V3HfCN3 (P4/mmm)

This crystal was modelled from Ti3HfCN3 (P4/mmm; itself made from TiN by substitution) by replacing Ti by V.

How was it computed?
Structure relaxed by r2SCAN in our DFT code. Also run on that structure: PBEsol+SOC (VASP). Relaxed separately: PBEsol (GPAW).

Computing times, on virtual CPUs of a shared AMD EPYC server
Method | k-points | One run
r2SCAN (our DFT code) | 9×9×9 | 74 s on 1 CPU
r2SCAN (VASP) | 9×9×9 | not given
PBEsol (GPAW) | 9×9×9 | not given
PBEsol+SOC (VASP) | 9×9×9 | not given
v2-sregTM (VASP) | 9×9×9 | not given
One run is the wall time to compute the 8-atom cell from scratch, at fixed geometry with those k-points, plus any analysis of its bands, orbitals and charges, which differs between methods.

A machine-learned potential finds that this structure, once disturbed, distorts and gains at least 15 meV per atom. r2SCAN tends to overstate a metal's moments. The formation energy's elemental references include diamond-cubic C. The density of states is a broadened average over interpolated bands, and can be 20% or more from the value at the Fermi level itself. The spins were started parallel, and another order may lie lower.

Where are the atoms?
The crystal is tetragonal (P4/mmm). Its primitive cell in POSCAR format:
V3HfCN3
1.0
3.0193 0 3.0193
3.0193 0 -3.0193
0 4.339 0
C N V Hf
1 3 3 1
Direct
0 0 0.5
0.5 0.5 0.5
0 0.5 0
0.5 0 0
0.5 0 0.5
0 0.5 0.5
0.5 0.5 0
0 0 0

What does the calculation predict?
Formation energy (eV/atom): r2SCAN gives −1.117, PBEsol gives −1.029
Spin moment per atom (μB): r2SCAN gives 0.52, PBEsol gives 0.01, PBEsol+SOC gives 0.00
Volume per atom (Å³): r2SCAN gives 9.89, PBEsol gives 9.54
Density of states at E_F (states/eV per atom): r2SCAN gives 0.81, PBEsol gives 0.74, PBEsol+SOC gives 0.77

It has no band gap in r2SCAN, and the states at the Fermi level are mainly V d. The hybrid HSE06 in our DFT code has no result, as its electronic state failed the program's own checks. The hybrid HSE06 in the program VASP has no result, as it failed a test of convergence.

What is known of its stability?
At 0 K, the machine-learned potential PET-OMat-S finds it unstable, with imaginary vibration at the zone centre (down to 195i cm⁻¹).